Relaxed structures from a DFT study of Cl on O's site in SnO (P4/nmm)

They can include metastable forms and reference structures, such as a clean host or a free molecule. Learned potentials proposed many of the starting structures, and made any amorphous part.

A periodic cell (ClO23Sn24, charge +1), relaxed in r2SCAN+rVV10:
48
Lattice="7.5891 -3.7946 4.7668 3.7946 7.5891 -4.7668 -3.7946 7.5891 4.7668" pbc="T T T"
Sn 2.825 2.921 -1.155
Sn 2.82 6.597 -1.119
Sn 6.601 6.688 -1.117
Sn 2.829 10.475 -1.131
O 10.23 4.761 -0.211
O 4.878 2.798 -0.086
O 2.836 8.536 -0.074
O 0.824 2.792 0.014
O 8.534 2.839 0.019
O 2.828 4.638 0.049
O 6.673 4.784 -0.033
O 4.696 6.593 0.031
O 0.97 10.472 0.037
O 0.798 14.285 -0.032
O 1.002 6.61 0.084
O 6.585 8.585 0.067
O 4.661 10.484 0.058
Cl 2.839 0.958 0.734
Sn 4.781 4.68 1.147
Sn 8.463 4.759 1.116
Sn 0.901 12.387 1.139
Sn 5.347 0.972 1.18
Sn 0.893 4.699 1.18
Sn 1.017 8.542 1.177
Sn 4.687 8.547 1.168
Sn 0.352 0.94 1.251
Sn 2.903 6.538 3.512
Sn 6.573 10.407 3.502
Sn 2.919 10.484 3.495
Sn 6.6 -0.902 3.551
Sn 6.72 2.884 3.613
Sn -0.956 6.57 3.605
Sn 6.69 6.575 3.592
Sn 2.779 2.862 3.652
O 3.073 8.495 4.503
O 6.664 0.991 4.716
O 4.771 2.859 4.675
O 4.792 6.53 4.709
O 1.076 6.714 4.733
O 6.631 8.502 4.682
O 4.726 -0.838 4.765
O 2.838 4.707 4.784
O 6.73 4.726 4.814
O -0.975 4.849 4.797
Sn 4.834 8.496 5.822
Sn 4.763 1.011 5.886
Sn 4.755 4.713 5.899
Sn 0.974 4.818 5.941

A periodic cell (ClO23Sn24, charge -1), relaxed in r2SCAN+rVV10:
48
Lattice="7.5891 -3.7946 4.7668 3.7946 7.5891 -4.7668 -3.7946 7.5891 4.7668" pbc="T T T"
Sn 2.848 6.477 -1.122
Sn 6.545 6.576 -1.06
Sn 2.842 10.579 -1.133
O 10.169 4.762 -0.272
O 4.877 2.655 -0.16
O 2.882 8.514 -0.141
O 0.814 2.672 -0.049
O 2.838 4.479 -0.014
O 6.497 8.591 0.006
O 1.028 10.469 0.041
O 6.656 4.66 0.064
O 4.648 6.499 0.126
O 1.07 6.552 0.09
O 4.59 10.553 0.146
Sn 5.394 0.985 1.148
Sn 4.68 4.515 1.137
Sn 8.476 4.713 1.147
Sn 4.669 8.534 1.149
Sn 0.328 0.944 1.205
Sn 0.944 4.603 1.17
Sn 1.1 8.509 1.151
Sn 0.941 12.419 1.152
Cl 2.865 0.999 1.409
Sn -0.98 10.196 3.449
Sn 6.557 -0.911 3.529
Sn 2.886 6.522 3.538
Sn -1.001 6.877 3.499
Sn 2.959 10.446 3.493
Sn 6.569 10.407 3.488
Sn 6.746 2.857 3.639
Sn 6.732 6.549 3.607
Sn 2.716 2.958 3.723
O 3.147 8.453 4.458
O 6.666 8.499 4.649
O 6.649 0.953 4.723
O 4.755 2.881 4.693
O -0.987 4.975 4.749
O 4.833 6.484 4.696
O -3.001 6.806 4.71
O 1.04 6.825 4.736
O 4.682 -0.863 4.774
O 4.783 10.396 4.797
O 6.8 4.702 4.863
O 2.791 4.797 4.93
Sn 4.754 1.012 5.931
Sn 4.763 4.71 5.924
Sn 4.903 8.443 5.887
Sn 0.84 4.936 5.969

A periodic cell (ClO23Sn24, atomic moments summing to 0.5 μB), relaxed in r2SCAN+rVV10:
48
Lattice="7.5891 -3.7946 4.7668 3.7946 7.5891 -4.7668 -3.7946 7.5891 4.7668" pbc="T T T"
Sn 2.808 2.685 -1.208
Sn 2.841 6.507 -1.13
Sn 6.56 6.59 -1.068
Sn 2.842 10.531 -1.134
O 10.172 4.756 -0.26
O 4.875 2.683 -0.13
O 2.874 8.51 -0.131
O 0.81 2.695 -0.019
O 2.83 4.503 0.004
O 6.659 4.679 0.049
O 6.522 8.59 0.02
O 1.019 10.462 0.044
O 4.659 6.513 0.099
O 1.053 6.56 0.083
O 4.604 10.535 0.127
Sn 4.708 4.563 1.147
Sn 8.47 4.714 1.147
Sn 0.936 12.405 1.135
Sn 0.314 0.929 1.223
Sn 5.381 0.981 1.165
Sn 0.921 4.633 1.172
Sn 1.083 8.511 1.159
Sn 4.671 8.533 1.153
Cl 2.849 0.986 1.289
Sn 6.564 -0.915 3.536
Sn 2.897 6.524 3.525
Sn 2.946 10.449 3.498
Sn 6.567 10.403 3.492
Sn 6.741 2.861 3.626
Sn 6.73 6.548 3.603
Sn -0.972 6.794 3.582
Sn 2.729 2.943 3.704
O 3.127 8.457 4.477
O 6.654 0.961 4.718
O 4.76 2.875 4.679
O -0.985 4.954 4.749
O 4.834 6.495 4.692
O -2.997 6.779 4.72
O 1.045 6.805 4.736
O 6.67 8.496 4.66
O 4.689 -0.857 4.782
O 6.787 4.7 4.845
O 4.772 10.392 4.801
O 2.803 4.78 4.891
Sn 4.881 8.457 5.847
Sn 4.74 1.009 5.897
Sn 4.766 4.712 5.918
Sn 0.883 4.901 5.961

A periodic cell (ClO23Sn24, charge +1), relaxed in r2SCAN+rVV10:
48
Lattice="7.5891 -3.7946 4.7668 3.7946 7.5891 -4.7668 -3.7946 7.5891 4.7668" pbc="T T T"
Sn 2.841 3.03 -1.188
Sn 2.811 6.646 -1.086
Sn 6.615 6.719 -1.132
Sn 2.817 10.448 -1.09
O 4.865 2.859 -0.051
O 6.676 4.817 -0.05
O 10.282 4.772 -0.15
O 0.846 2.848 0.02
O 8.53 2.86 0.011
O 4.719 6.642 0.023
O 2.82 8.547 0.015
O 0.823 14.251 -0.006
O 2.836 4.716 0.07
O 0.966 6.637 0.091
O 6.613 8.585 0.078
O 0.943 10.465 0.063
O 4.693 10.464 0.05
O 2.822 12.384 0.057
Cl 2.843 0.964 0.489
Sn 8.467 4.78 1.115
Sn 5.279 0.977 1.222
Sn 0.894 4.715 1.186
Sn 4.8 4.728 1.152
Sn 0.964 8.555 1.216
Sn 4.717 8.554 1.197
Sn 0.894 12.385 1.162
Sn 0.429 0.948 1.278
Sn 2.888 6.552 3.546
Sn 6.597 10.415 3.538
Sn 2.897 10.502 3.521
Sn 6.619 -0.892 3.574
Sn 2.802 2.845 3.646
Sn 6.691 2.885 3.635
Sn -0.945 6.484 3.575
Sn 6.666 6.598 3.62
O 3.02 8.52 4.566
O 6.647 0.996 4.743
O 4.761 2.859 4.716
O 4.766 6.564 4.748
O 6.615 8.516 4.715
O 4.737 -0.848 4.764
O 2.856 4.695 4.782
O 6.693 4.736 4.815
O 1.064 6.665 4.755
Sn 4.809 8.524 5.848
Sn 4.762 1.002 5.907
Sn 4.751 4.722 5.919
Sn 0.988 4.796 5.948

A periodic cell (ClO49Sn50, charge +1), relaxed in r2SCAN+rVV10:
100
Lattice="0 -11.3837 4.7668 -7.5891 3.7946 9.5336 -11.3837 3.7946 -4.7668" pbc="T T T"
Sn -12.336 -0.926 -1.138
Sn -8.536 -0.883 -1.14
Sn -12.346 2.823 -1.12
Sn -8.531 2.869 -1.141
O -10.517 -4.699 -0.003
O -12.371 -2.793 0.018
O -8.531 -2.805 0.036
O -4.724 -2.817 -0.009
O -2.838 -0.972 -0.009
O -10.425 -0.937 0.013
O -6.64 -0.932 0
O -12.329 0.946 0.033
O -4.735 0.941 -0.014
O -8.534 0.988 0.005
O -14.229 2.827 0.029
O -10.443 2.853 -0.002
Sn -2.907 0.937 1.133
Sn -2.839 -2.853 1.15
Sn -10.478 -2.837 1.173
Sn -6.591 -2.844 1.162
Sn -14.237 0.942 1.188
Sn -10.433 0.956 1.171
Sn -6.637 0.954 1.159
Sn -14.23 4.728 1.153
Sn -10.85 -6.643 1.267
Sn -6.209 -6.632 1.258
Sn -16.113 6.346 3.519
Sn -4.728 -8.535 3.618
Sn -0.974 -8.469 3.59
Sn -8.538 -4.759 3.625
Sn -4.738 -4.709 3.632
Sn -12.329 -0.956 3.631
Sn -8.535 -0.962 3.606
Sn -4.744 -0.962 3.625
Sn -16.117 2.784 3.636
Sn -12.315 2.825 3.62
Sn -8.514 2.824 3.608
Sn -12.347 -4.728 3.655
O -1.053 -10.425 4.666
O -4.739 -6.621 4.743
O -8.541 -2.865 4.749
O -10.409 2.813 4.75
O -6.613 -8.536 4.763
O -2.863 -8.512 4.784
O -12.358 -6.644 4.779
O -8.527 -6.65 4.805
O -10.438 -4.761 4.78
O -14.24 -4.739 4.792
O -6.643 -4.742 4.772
O -2.862 -4.713 4.771
O -12.335 -2.849 4.808
O -4.755 -2.84 4.798
O -14.229 -0.958 4.782
O -10.424 -0.951 4.77
O -6.644 -0.958 4.773
O -16.121 0.93 4.789
O -12.334 0.94 4.783
O -8.511 0.937 4.771
O -4.729 0.928 4.764
O -14.221 2.833 4.788
O -6.612 2.826 4.778
O -16.125 4.699 4.807
O -12.285 4.694 4.778
O -18.1 6.618 4.774
Sn -10.438 -6.652 5.937
Sn -6.62 -6.638 5.925
Sn -2.869 -6.622 5.931
Sn -6.654 -2.854 5.932
Sn -14.245 -2.842 5.937
Sn -10.421 -2.849 5.933
Sn -14.208 0.945 5.923
Sn -10.413 0.94 5.922
Sn -6.637 0.928 5.909
Sn -18.065 4.745 5.934
Sn -14.171 4.741 5.938
Sn -12.291 -4.817 8.35
Sn -12.301 -0.9 8.335
Sn -16.128 -0.657 8.287
Sn -8.552 2.792 8.343
Sn -4.738 -8.548 8.378
Sn -8.518 -4.783 8.372
Sn -4.74 -4.754 8.384
Sn -8.526 -0.943 8.361
Sn -12.33 2.838 8.368
O -12.216 -2.861 9.423
O -8.503 -6.675 9.535
O -4.747 -6.641 9.527
O -14.142 -4.788 9.523
O -10.396 -4.782 9.54
O -6.645 -4.747 9.546
O -8.522 -2.846 9.505
O -6.634 -0.965 9.543
O -14.141 -0.926 9.53
O -10.426 -0.932 9.512
O -8.543 0.913 9.529
Cl -16.124 -2.843 9.707
Sn -10.358 -2.849 10.648
Sn -10.398 -6.672 10.692
Sn -6.628 -6.655 10.689
Sn -6.645 -2.845 10.677

A periodic cell (ClO49Sn50, charge +1), relaxed in r2SCAN+rVV10:
100
Lattice="0 -11.3837 4.7668 -7.5891 3.7946 9.5336 -11.3837 3.7946 -4.7668" pbc="T T T"
Sn -12.34 -0.922 -1.14
Sn -8.541 -0.884 -1.147
Sn -12.345 2.821 -1.12
Sn -8.534 2.874 -1.143
O -10.532 -4.704 -0.016
O -12.378 -2.789 0.017
O -8.537 -2.813 0.025
O -4.726 -2.819 -0.005
O -2.849 -0.968 -0.018
O -10.428 -0.934 0.008
O -6.646 -0.938 -0.004
O -12.329 0.948 0.04
O -4.745 0.941 -0.016
O -8.534 0.987 -0.002
O -14.23 2.833 0.021
O -10.441 2.853 -0.001
Sn -2.84 -2.846 1.148
Sn -2.922 0.936 1.132
Sn -10.483 -2.839 1.162
Sn -6.597 -2.848 1.155
Sn -14.239 0.949 1.189
Sn -10.43 0.957 1.173
Sn -6.644 0.954 1.156
Sn -14.231 4.732 1.151
Sn -10.88 -6.63 1.272
Sn -6.191 -6.635 1.261
Sn -16.119 6.377 3.524
Sn -4.73 -8.532 3.617
Sn -0.992 -8.464 3.585
Sn -8.54 -4.749 3.627
Sn -4.744 -4.697 3.63
Sn -8.539 -0.955 3.6
Sn -4.746 -0.957 3.621
Sn -12.335 -0.944 3.626
Sn -16.12 2.796 3.628
Sn -12.317 2.83 3.613
Sn -8.517 2.828 3.601
Sn -12.353 -4.718 3.651
O -1.074 -10.422 4.66
O -4.746 -6.614 4.74
O -10.41 2.821 4.744
O -6.617 -8.531 4.76
O -2.872 -8.506 4.787
O -12.354 -6.643 4.777
O -8.53 -6.639 4.807
O -14.239 -4.736 4.794
O -10.447 -4.747 4.775
O -6.643 -4.732 4.772
O -2.866 -4.706 4.766
O -8.545 -2.855 4.756
O -12.345 -2.835 4.802
O -4.757 -2.832 4.803
O -6.646 -0.951 4.765
O -14.237 -0.944 4.779
O -10.431 -0.945 4.762
O -16.128 0.943 4.784
O -8.517 0.94 4.767
O -4.732 0.932 4.766
O -12.338 0.951 4.786
O -14.225 2.843 4.779
O -6.616 2.83 4.769
O -16.126 4.717 4.802
O -12.285 4.7 4.773
O -18.109 6.634 4.766
Sn -10.44 -6.643 5.935
Sn -6.622 -6.633 5.924
Sn -2.877 -6.613 5.929
Sn -14.245 -2.832 5.935
Sn -10.43 -2.84 5.93
Sn -6.657 -2.842 5.933
Sn -10.416 0.947 5.92
Sn -6.639 0.934 5.905
Sn -14.216 0.957 5.921
Sn -18.065 4.759 5.935
Sn -14.169 4.754 5.929
Sn -12.282 -4.808 8.34
Sn -12.301 -0.892 8.33
Sn -16.128 -0.678 8.287
Sn -8.558 2.797 8.336
Sn -4.738 -8.545 8.378
Sn -8.516 -4.778 8.367
Sn -4.743 -4.748 8.38
Sn -8.521 -0.929 8.358
Sn -12.339 2.834 8.365
O -12.204 -2.852 9.417
O -8.502 -6.669 9.53
O -4.745 -6.64 9.529
O -14.135 -4.772 9.511
O -10.394 -4.777 9.533
O -6.641 -4.744 9.544
O -8.52 -2.839 9.502
O -14.14 -0.931 9.519
O -10.418 -0.923 9.504
O -6.635 -0.948 9.542
O -8.542 0.926 9.532
Cl -16.128 -2.839 9.763
Sn -10.349 -2.838 10.643
Sn -10.398 -6.665 10.688
Sn -6.629 -6.652 10.687
Sn -6.644 -2.836 10.674

A periodic cell (ClO23Sn24, charge +1), relaxed in HSE06:
48
Lattice="7.5891 -3.7946 4.7668 3.7946 7.5891 -4.7668 -3.7946 7.5891 4.7668" pbc="T T T"
Sn 2.829 2.944 -1.138
Sn 2.822 6.613 -1.105
Sn 6.608 6.697 -1.115
Sn 2.825 10.462 -1.113
O 10.235 4.769 -0.204
O 4.896 2.81 -0.075
O 2.833 8.537 -0.056
O 0.816 2.804 0.017
O 8.539 2.841 0.024
O 2.832 4.651 0.049
O 6.686 4.798 -0.036
O 4.703 6.6 0.024
O 0.966 10.466 0.036
O 4.664 10.481 0.05
O 0.79 14.273 -0.029
O 1.001 6.612 0.078
O 6.584 8.587 0.061
Cl 2.841 0.958 0.675
Sn 4.791 4.693 1.13
Sn 8.467 4.766 1.108
Sn 0.893 12.383 1.116
Sn 0.36 0.939 1.236
Sn 5.339 0.966 1.176
Sn 0.889 4.699 1.157
Sn 1.003 8.54 1.169
Sn 4.696 8.549 1.157
Sn 2.901 6.528 3.532
Sn 6.576 10.406 3.527
Sn 2.925 10.49 3.516
Sn 6.604 -0.887 3.567
Sn 2.783 2.853 3.646
Sn 6.712 2.878 3.625
Sn -0.95 6.552 3.615
Sn 6.681 6.569 3.609
O 3.066 8.493 4.514
O 6.655 1 4.726
O 4.765 2.855 4.676
O 4.787 6.527 4.72
O 1.085 6.698 4.74
O 6.616 8.493 4.685
O 4.727 -0.833 4.76
O 2.844 4.69 4.782
O 6.728 4.72 4.809
O -0.98 4.842 4.796
Sn 4.825 8.5 5.817
Sn 4.755 1.009 5.873
Sn 4.759 4.705 5.887
Sn 0.98 4.81 5.923

A periodic cell (ClO23Sn24, net moment 1 μB), relaxed in HSE06:
48
Lattice="7.5891 -3.7946 4.7668 3.7946 7.5891 -4.7668 -3.7946 7.5891 4.7668" pbc="T T T"
Sn 2.81 2.695 -1.18
Sn 2.844 6.514 -1.119
Sn 6.562 6.597 -1.063
Sn 2.841 10.525 -1.128
O 10.166 4.757 -0.254
O 4.893 2.687 -0.121
O 2.869 8.513 -0.129
O 0.802 2.694 -0.014
O 2.835 4.508 0.008
O 6.663 4.691 0.045
O 6.515 8.59 0.024
O 1.02 10.466 0.043
O 4.661 6.512 0.095
O 1.055 6.56 0.079
O 4.604 10.535 0.119
Sn 5.395 0.976 1.147
Sn 4.71 4.569 1.14
Sn 8.465 4.714 1.138
Sn 1.078 8.51 1.142
Sn 4.666 8.535 1.136
Sn 0.937 12.411 1.119
Sn 0.309 0.929 1.209
Sn 0.925 4.633 1.154
Cl 2.853 0.983 1.286
Sn 2.902 6.518 3.537
Sn 6.562 10.402 3.509
Sn 2.948 10.456 3.513
Sn 6.566 -0.911 3.554
Sn 6.735 2.856 3.637
Sn 6.727 6.547 3.618
Sn -0.969 6.792 3.61
Sn 2.729 2.934 3.707
O 3.133 8.456 4.465
O 6.652 0.966 4.725
O 4.757 2.873 4.681
O -0.987 4.954 4.748
O 4.835 6.491 4.697
O -3.012 6.78 4.718
O 1.061 6.798 4.738
O 6.661 8.491 4.667
O 4.686 -0.852 4.78
O 6.788 4.698 4.839
O 4.77 10.392 4.801
O 2.808 4.769 4.888
Sn 4.874 8.461 5.835
Sn 4.736 1.005 5.882
Sn 4.771 4.708 5.905
Sn 0.883 4.895 5.946

A periodic cell (ClO23Sn24, charge -1), relaxed in HSE06:
48
Lattice="7.5891 -3.7946 4.7668 3.7946 7.5891 -4.7668 -3.7946 7.5891 4.7668" pbc="T T T"
Sn 2.852 6.477 -1.115
Sn 6.545 6.58 -1.052
Sn 2.844 10.576 -1.123
O 10.159 4.762 -0.266
O 4.895 2.657 -0.147
O 2.875 8.513 -0.142
O 0.806 2.661 -0.039
O 2.845 4.49 -0.004
O 6.48 8.592 0.011
O 1.032 10.47 0.041
O 6.656 4.669 0.062
O 4.649 6.497 0.121
O 1.074 6.551 0.085
O 4.589 10.555 0.143
Sn 5.401 0.982 1.129
Sn 4.676 4.52 1.131
Sn 0.955 4.599 1.15
Sn 8.468 4.71 1.136
Sn 1.097 8.508 1.13
Sn 4.654 8.535 1.131
Sn 0.95 12.426 1.129
Sn 0.328 0.935 1.191
Cl 2.872 0.998 1.436
Sn 6.562 -0.911 3.549
Sn 2.892 6.518 3.547
Sn -0.993 6.899 3.518
Sn -0.981 10.185 3.479
Sn 6.56 10.404 3.509
Sn 2.956 10.452 3.509
Sn 6.742 2.85 3.648
Sn 6.733 6.547 3.627
Sn 2.711 2.954 3.732
O 3.147 8.452 4.442
O 6.649 0.956 4.729
O 4.751 2.881 4.697
O -0.985 4.975 4.75
O 4.836 6.48 4.699
O -3.011 6.812 4.699
O 1.062 6.823 4.739
O 6.659 8.495 4.657
O 4.678 -0.861 4.768
O 4.776 10.4 4.791
O 6.802 4.697 4.855
O 2.801 4.792 4.931
Sn 4.752 1.005 5.908
Sn 4.769 4.712 5.912
Sn 0.838 4.939 5.949
Sn 4.893 8.45 5.865

A periodic cell (ClO23Sn24, net moment 1 μB), relaxed in DD-RSH-CAM:
48
Lattice="7.5891 -3.7946 4.7668 3.7946 7.5891 -4.7668 -3.7946 7.5891 4.7668" pbc="T T T"
Sn 2.811 2.722 -1.164
Sn 2.844 6.528 -1.104
Sn 6.568 6.601 -1.05
Sn 2.84 10.514 -1.111
O 10.166 4.758 -0.239
O 4.907 2.692 -0.104
O 2.864 8.514 -0.111
O 0.789 2.704 -0.01
O 2.837 4.52 0.011
O 6.668 4.696 0.033
O 6.519 8.589 0.025
O 1.015 10.464 0.036
O 0.77 14.362 -0.04
O 4.666 6.519 0.083
O 1.049 6.561 0.067
O 4.61 10.531 0.104
Sn 5.392 0.967 1.139
Sn 0.921 4.64 1.136
Sn 4.717 4.582 1.121
Sn 8.458 4.709 1.12
Sn 1.062 8.507 1.121
Sn 4.672 8.539 1.119
Sn 0.93 12.404 1.103
Sn 0.312 0.932 1.197
Cl 2.852 0.982 1.274
Sn 2.945 10.45 3.53
Sn 6.564 10.407 3.528
Sn 6.56 -0.912 3.574
Sn 6.724 2.849 3.646
Sn 2.909 6.524 3.557
Sn 6.721 6.55 3.63
Sn -0.969 6.766 3.627
Sn 2.741 2.927 3.72
O 3.132 8.456 4.484
O 6.647 0.967 4.727
O 4.759 2.869 4.692
O 4.839 6.495 4.703
O 1.074 6.785 4.744
O 6.655 8.491 4.667
O 4.685 -0.852 4.78
O 6.784 4.697 4.821
O -0.988 4.944 4.757
O 4.769 10.393 4.79
O 2.818 4.763 4.875
Sn 4.876 8.47 5.82
Sn 4.736 1 5.871
Sn 4.774 4.709 5.887
Sn 0.895 4.882 5.925

A periodic cell (ClO23Sn24, charge -1), relaxed in DD-RSH-CAM:
48
Lattice="7.5891 -3.7946 4.7668 3.7946 7.5891 -4.7668 -3.7946 7.5891 4.7668" pbc="T T T"
Sn 2.852 6.491 -1.101
Sn 2.843 10.566 -1.107
Sn 6.551 6.582 -1.039
O 10.16 4.762 -0.252
O 4.909 2.66 -0.128
O 2.87 8.514 -0.122
O 0.792 2.67 -0.036
O 2.846 4.503 -0.003
O 6.66 4.672 0.05
O 6.482 8.591 0.01
O 1.028 10.468 0.034
O 4.653 6.503 0.107
O 1.069 6.553 0.073
O 4.594 10.551 0.128
Sn 5.396 0.972 1.123
Sn 4.681 4.533 1.11
Sn 0.953 4.604 1.131
Sn 8.462 4.705 1.117
Sn 1.081 8.505 1.109
Sn 4.658 8.538 1.113
Sn 0.946 12.421 1.113
Sn 0.332 0.937 1.177
Cl 2.872 0.998 1.435
Sn -0.996 6.874 3.535
Sn -0.979 10.209 3.496
Sn 2.953 10.445 3.526
Sn 6.561 10.41 3.525
Sn 6.554 -0.915 3.567
Sn 2.901 6.525 3.568
Sn 6.729 6.55 3.639
Sn 6.733 2.843 3.659
Sn 2.721 2.95 3.747
O 3.144 8.453 4.462
O 6.644 0.955 4.728
O 4.753 2.879 4.708
O 4.841 6.485 4.706
O -3.024 6.807 4.707
O 1.077 6.812 4.746
O 6.654 8.496 4.656
O 4.677 -0.863 4.769
O 6.797 4.697 4.839
O -0.987 4.962 4.755
O 4.776 10.402 4.779
O 2.812 4.789 4.92
Sn 4.894 8.46 5.847
Sn 4.754 0.999 5.895
Sn 4.773 4.714 5.894
Sn 0.849 4.928 5.927

A periodic cell (ClO23Sn24, charge +1), relaxed in HSE06:
48
Lattice="7.5891 -3.7946 4.7668 3.7946 7.5891 -4.7668 -3.7946 7.5891 4.7668" pbc="T T T"
Sn 2.844 3.024 -1.19
Sn 2.823 6.638 -1.093
Sn 6.618 6.713 -1.133
Sn 2.819 10.442 -1.097
O 10.267 4.777 -0.166
O 4.888 2.845 -0.065
O 6.693 4.817 -0.059
O 0.833 2.838 0.014
O 8.537 2.849 0.029
O 4.719 6.623 0.012
O 2.825 8.539 -0.015
O 0.949 10.454 0.038
O 4.68 10.464 0.041
O 2.812 12.388 0.044
O 0.793 14.246 -0.014
O 2.841 4.694 0.052
O 0.989 6.621 0.072
O 6.598 8.583 0.063
Cl 2.837 0.954 0.454
Sn 4.804 4.713 1.125
Sn 8.47 4.779 1.105
Sn 0.889 12.378 1.12
Sn 0.418 0.943 1.247
Sn 5.279 0.957 1.195
Sn 0.898 4.703 1.157
Sn 0.976 8.54 1.175
Sn 4.712 8.549 1.17
Sn 6.583 10.405 3.548
Sn 2.914 10.489 3.532
Sn 6.619 -0.886 3.583
Sn 2.796 2.835 3.64
Sn 6.704 2.872 3.63
Sn -0.937 6.465 3.569
Sn 2.895 6.531 3.551
Sn 6.663 6.578 3.613
O 3.032 8.498 4.563
O 6.651 1.005 4.741
O 4.763 2.847 4.684
O 4.771 6.531 4.741
O 1.075 6.653 4.744
O 6.602 8.487 4.695
O 4.736 -0.834 4.752
O 2.854 4.671 4.777
O 6.706 4.715 4.8
Sn 4.809 8.509 5.832
Sn 4.754 1 5.879
Sn 4.756 4.697 5.89
Sn 0.991 4.786 5.927

A periodic cell (ClO23Sn24, charge +1), relaxed in DD-RSH-CAM:
48
Lattice="7.5891 -3.7946 4.7668 3.7946 7.5891 -4.7668 -3.7946 7.5891 4.7668" pbc="T T T"
Sn 2.841 3.027 -1.175
Sn 2.829 6.641 -1.076
Sn 6.627 6.713 -1.118
Sn 2.818 10.441 -1.08
O 10.262 4.779 -0.157
O 4.913 2.853 -0.057
O 6.706 4.823 -0.061
O 8.54 2.846 0.02
O 0.81 2.856 0.024
O 4.728 6.623 0.01
O 2.827 8.54 -0.015
O 0.943 10.452 0.033
O 4.684 10.466 0.035
O 2.804 12.39 0.045
O 0.767 14.233 -0.001
O 2.839 4.692 0.052
O 0.985 6.62 0.059
O 6.606 8.587 0.058
Cl 2.831 0.954 0.459
Sn 0.888 4.71 1.14
Sn 4.811 4.715 1.105
Sn 8.47 4.773 1.089
Sn 0.969 8.535 1.15
Sn 0.877 12.372 1.104
Sn 0.404 0.947 1.247
Sn 5.287 0.951 1.189
Sn 4.721 8.554 1.151
Sn 2.914 10.485 3.547
Sn 6.616 -0.882 3.601
Sn 6.693 2.871 3.639
Sn -0.944 6.459 3.582
Sn 2.895 6.53 3.568
Sn 6.657 6.576 3.625
Sn 6.586 10.406 3.562
Sn 2.805 2.838 3.652
O 3.038 8.494 4.575
O 6.644 1.013 4.738
O 4.764 2.847 4.691
O 4.772 6.528 4.737
O 1.094 6.641 4.749
O 6.594 8.479 4.692
O 4.739 -0.827 4.755
O 2.863 4.665 4.775
O 6.703 4.713 4.789
Sn 4.814 8.509 5.812
Sn 4.755 1.003 5.866
Sn 4.758 4.699 5.872
Sn 1 4.785 5.912
